Computed properties of YCu3P2 (C2/m)

The starting structure is a calculated one from the Alexandria database (agm005807391).

We optimised the atoms and lattice with plane-wave PBEsol in our DFT code, keeping the symmetry. We then ran the hybrid HSE06 (our DFT code) and the hybrid HSEsol (our DFT code) on the result. For comparison we relaxed it with the machine-learned potential PET-OMat-S.

Computing times, on virtual CPUs of a shared AMD EPYC server
Method | k-points | One run
PBEsol (our DFT code) | 8×5×8 | 1.8 min on 2 CPUs
r2SCAN (GPAW) | 8×5×8 | not given
HSE06 (our DFT code) | 8×5×8 | 2.6 min on 12 CPUs
HSEsol (our DFT code) | 8×5×8 | 3.5 min on 12 CPUs
PET-OMat-S | n/a | under 1 s on 1 CPU
One run is the wall time to compute the 12-atom cell from scratch, at fixed geometry with those k-points, plus any analysis of its bands, orbitals and charges, which differs between methods.

The formation energy's elemental references include orthorhombic P. HSE06 tends to make a metal's bands too wide and its moments too large, so a GGA is often nearer to measurement. HSEsol tends to make a metal's bands too wide and its moments too large, so a GGA is often nearer to measurement. HSEsol is HSE06's screened hybrid on PBEsol in place of PBE. The density of states is a broadened average over interpolated bands, and can be 20% or more from the value at the Fermi level itself.

The crystal is monoclinic, C2/m (No. 12), with a = 14.348 Å, b = 3.810 Å, c = 7.079 Å, β = 116.6°. Its sites are P 4i (0.2007, 0, 0.710), 4i (0.5150, 0, 0.180); Cu 4i (0.0506, 0, 0.389), 4i (0.3135, 0, 0.563), 4i (0.4015, 0, 0.326); Y 4i (0.1458, 0, 0.057).

Property | Method and value
Formation energy (eV/atom) | PBEsol gives −0.629, PET-OMat-S gives −0.579
Volume per atom (Å³) | PBEsol gives 14.41, PET-OMat-S gives 14.97
Bulk modulus (GPa) | PBEsol gives 107, PET-OMat-S gives 80
Density of states within 0.4 eV of E_F (states/eV per atom) | PBEsol gives 0.25, HSE06 gives 0.18, HSEsol gives 0.19
Shear modulus (GPa) | PBEsol gives 39, PET-OMat-S gives 37
Debye temperature from elasticity (K) | PBEsol gives 336, PET-OMat-S gives 326
Highest phonon at Γ (cm⁻¹) | PBEsol gives 347, PET-OMat-S gives 336

It has no band gap in PBEsol. It has none in HSE06 or HSEsol either. r2SCAN in our DFT code has no result, as its relaxation didn't settle in 14 steps.

At 0 K, PBEsol finds no imaginary vibration at the zone centre.